Relaxed structures: SnSb

The outermost plane of Sn on both faces of a (001) film of SnSb was replaced by Ga, Ge or Y. The film has 6 atoms in its cell. They relaxed, at the in-plane lattice that an earlier step gave it.

A (001) film of SnSb, about 9 Å thick, relaxed in PBEsol (GPAW):
6
Lattice="4.3061 0 0 0 4.3061 0 0 0 19.0897" pbc="T T F"
Sb 2.153 2.153 6.539
Sn 0 0 6.607
Sb 0 0 9.545
Sn 2.153 2.153 9.545
Sn 0 0 12.483
Sb 2.153 2.153 12.551

A (001) film of SnSb, about 9 Å thick, with Ga for the outermost Sn, relaxed in PBEsol (GPAW):
6
Lattice="4.3061 0 0 0 4.3061 0 0 0 19.0288" pbc="T T F"
Sb 2.153 2.153 6.566
Ga 0 0 6.749
Sb 0 0 9.514
Sn 2.153 2.153 9.514
Ga 0 0 12.279
Sb 2.153 2.153 12.463

A (001) film of SnSb, about 9 Å thick, with Ge for the outermost Sn, relaxed in PBEsol (GPAW):
6
Lattice="4.3061 0 0 0 4.3061 0 0 0 19.0288" pbc="T T F"
Sb 2.153 2.153 6.568
Ge 0 0 6.749
Sb 0 0 9.514
Sn 2.153 2.153 9.514
Ge 0 0 12.28
Sb 2.153 2.153 12.461

A (001) film of SnSb, about 9 Å thick, with Y for the outermost Sn, relaxed in PBEsol (GPAW):
6
Lattice="4.3061 0 0 0 4.3061 0 0 0 19.0288" pbc="T T F"
Sb 2.153 2.153 6.235
Y 0 0 6.487
Sb 0 0 9.514
Sn 2.153 2.153 9.514
Y 0 0 12.541
Sb 2.153 2.153 12.794
